Crystal record: HfTa2C3 (P-3m1)

The starting structure is that of TaC (Fm-3m), with 1/3 of the Ta replaced by Hf in one ordered arrangement.

How was it computed?
The geometry is from PBEsol (GPAW, 500 eV cutoff) under symmetry constraints. Values from the machine-learned potential PET-OMat-S follow a separate relaxation.

Computing times, on virtual CPUs of a shared server
Method | k-points | One run
PBEsol (GPAW) | 13×13×5 | 1.8 min on 2 CPUs
PET-OMat-S | n/a | under 1 s on 1 CPU
One run is the wall time to compute the 6-atom cell from scratch, at fixed geometry with those k-points, plus any analysis of its bands, orbitals and charges, which differs between methods.

The density of states is a broadened average over interpolated bands, and can be 20% or more from the value at the Fermi level itself. The formation energy's elemental references include diamond-cubic C.

Where are the atoms?
The crystal is trigonal (P-3m1). Its primitive cell in POSCAR format:
HfTa2C3
1.0
3.1799 0 0
-1.59 2.7539 0
0 0 7.7858
C Hf Ta
3 1 2
Direct
0.6667 0.3333 0.825
0.3333 0.6667 0.175
0 0 0.5
0 0 0
0.3333 0.6667 0.6623
0.6667 0.3333 0.3377

What does the calculation predict?
Property | Method and value
Formation energy (eV/atom) | PBEsol gives −0.810, PET-OMat-S gives −0.799
Volume per atom (Å³) | PBEsol gives 11.36, PET-OMat-S gives 11.61
Bulk modulus (GPa) | PBEsol gives 315, PET-OMat-S gives 281
Density of states at E_F (states/eV per atom) | PBEsol gives 0.28
Shear modulus (GPa) | PBEsol gives 226, PET-OMat-S gives 189
Highest phonon at Γ (cm⁻¹) | PBEsol gives 665, PET-OMat-S gives 631

It has no band gap in PBEsol.

What is known of its stability?
At 0 K, PBEsol finds no imaginary vibration at the zone centre.